Relaxed structures: In2Al2PAs3

Films of In2Al2PAs3 with (010) faces were cut to different thicknesses. Each has the bulk's composition, and bare surfaces. Indices refer to the conventional cell of the ordered crystal (Cm). The in-plane lattice was held at the bulk's, and all atoms relaxed.

In2Al2PAs3 (Cm), relaxed in PBEsol (VASP):
{"group": "Cm", "cell": {"a": 13.674, "b": 4.111, "c": 7.134, "beta": 100.05}, "sites": [["Al", "2a", 0.2494, 0.5, 0.2457], ["Al", "2a", 0.4965, 0, 0.4951], ["As", "2a", 0.1786, 0.5, 0.5416], ["As", "2a", 0.4322, 0.5, 0.3243], ["As", "2a", 0.4418, 0, 0.8025], ["In", "2a", 0.0074, 0, 0.0095], ["In", "2a", 0.2471, 0, 0.751], ["P", "2a", 0.197, 0, 0.0803]]}

The (010) surface of In2Al2PAs3 (Cm), 4.1 Å film, relaxed in PBEsol (VASP):
16
Lattice="7.1335 0 0 -2.3873 13.4645 0 0 0 15.0556" pbc="T T F"
As 1.462 0.869 6.134
P 6.038 4.254 6.277
As 3.652 7.806 6.274
As 1.475 11.164 6.312
In 1.012 3.223 7.18
Al 1.023 13.38 7.246
In 5.71 6.535 7.284
Al 3.368 9.991 7.325
Al 4.562 3.259 7.73
Al 2.216 6.648 7.809
In 4.516 13.268 7.771
In -0.182 9.955 7.875
As 2.668 4.432 8.744
As 4.845 1.074 8.782
P 4.844 10.987 8.779
As 0.269 7.602 8.921

The (010) surface of In2Al2PAs3 (Cm), 6.2 Å film, relaxed in PBEsol (VASP):
24
Lattice="7.1335 0 0 -2.3873 13.4645 0 0 0 17.1111" pbc="T T F"
As 1.278 0.717 6.166
As 1.291 11.035 6.208
As 3.395 7.67 6.294
P 5.829 4.079 6.388
In 1.026 3.229 6.84
In 5.688 6.55 6.837
Al 1.054 13.352 6.909
Al 3.371 10.014 6.963
In 0.228 0.071 8.556
As 4.863 1.024 8.556
Al 4.973 3.533 8.556
As 2.649 4.442 8.556
Al 2.597 6.95 8.556
As 0.228 7.647 8.556
In 0.221 10.288 8.556
P 4.843 10.961 8.556
Al 3.371 10.014 10.148
Al 1.054 13.352 10.202
In 1.026 3.229 10.271
In 5.688 6.55 10.274
P 5.829 4.079 10.723
As 3.395 7.67 10.817
As 1.278 0.717 10.945
As 1.291 11.035 10.904

The (010) surface of In2Al2PAs3 (Cm), 8.2 Å film, relaxed in PBEsol (VASP):
32
Lattice="7.1335 0 0 -2.3873 13.4645 0 0 0 19.1667" pbc="T T F"
As 1.272 0.709 6.118
As 1.309 11.045 6.216
As 3.424 7.685 6.255
P 5.827 4.076 6.382
In 0.976 3.173 6.944
In 5.647 6.516 6.973
Al 0.976 13.318 7.031
Al 3.315 9.966 7.11
In 0.091 0.002 8.379
Al 2.53 6.876 8.4
In 0.112 10.231 8.43
Al 4.898 3.467 8.456
As 2.602 4.404 8.562
As 0.196 7.605 8.615
As 4.777 0.989 8.656
P 4.778 10.92 8.671
P 5.971 4.188 10.496
As 3.583 7.721 10.511
As 1.39 0.873 10.551
As 1.408 11.137 10.605
In 1.305 3.499 10.737
Al 3.705 10.199 10.711
Al 3.724 0.144 10.767
In -1.103 6.735 10.788
Al 4.509 3.234 12.057
Al 2.169 6.585 12.135
In -0.217 9.906 12.222
In 4.453 13.248 12.194
P 4.633 10.808 12.785
As 4.618 0.953 12.912
As 2.503 4.313 12.951
As 0.078 7.441 13.049

The (010) surface of In2Al2PAs3 (Cm), 10.3 Å film, relaxed in PBEsol (VASP):
40
Lattice="7.1335 0 0 -2.3873 13.4645 0 0 0 21.2222" pbc="T T F"
As 1.241 0.685 6.131
As 1.28 11.026 6.2
As 3.362 7.658 6.303
P 5.788 4.028 6.446
In 0.96 3.152 6.929
In 5.597 6.48 6.924
Al 0.965 13.305 6.988
Al 3.287 9.96 7.087
In 0.101 0.001 8.432
In 0.103 10.219 8.438
As 2.601 4.402 8.519
Al 2.505 6.873 8.482
As 0.17 7.598 8.509
As 4.785 0.981 8.586
Al 4.889 3.457 8.553
P 4.773 10.915 8.625
Al 3.701 0.086 10.611
As 1.355 0.835 10.611
In 1.269 3.481 10.611
P 5.919 4.155 10.611
In -1.157 6.728 10.611
As 3.511 7.698 10.611
Al 3.677 10.18 10.611
As 1.361 11.085 10.611
As 4.785 0.981 12.636
P 4.773 10.915 12.597
Al 4.889 3.457 12.669
As 2.601 4.402 12.703
Al 2.505 6.873 12.74
As 0.17 7.598 12.713
In 0.101 0.001 12.79
In 0.103 10.219 12.784
Al 3.287 9.96 14.135
Al 0.965 13.305 14.235
In 0.96 3.152 14.293
In 5.597 6.48 14.298
P 5.788 4.028 14.777
As 3.362 7.658 14.919
As 1.28 11.026 15.022
As 1.241 0.685 15.091
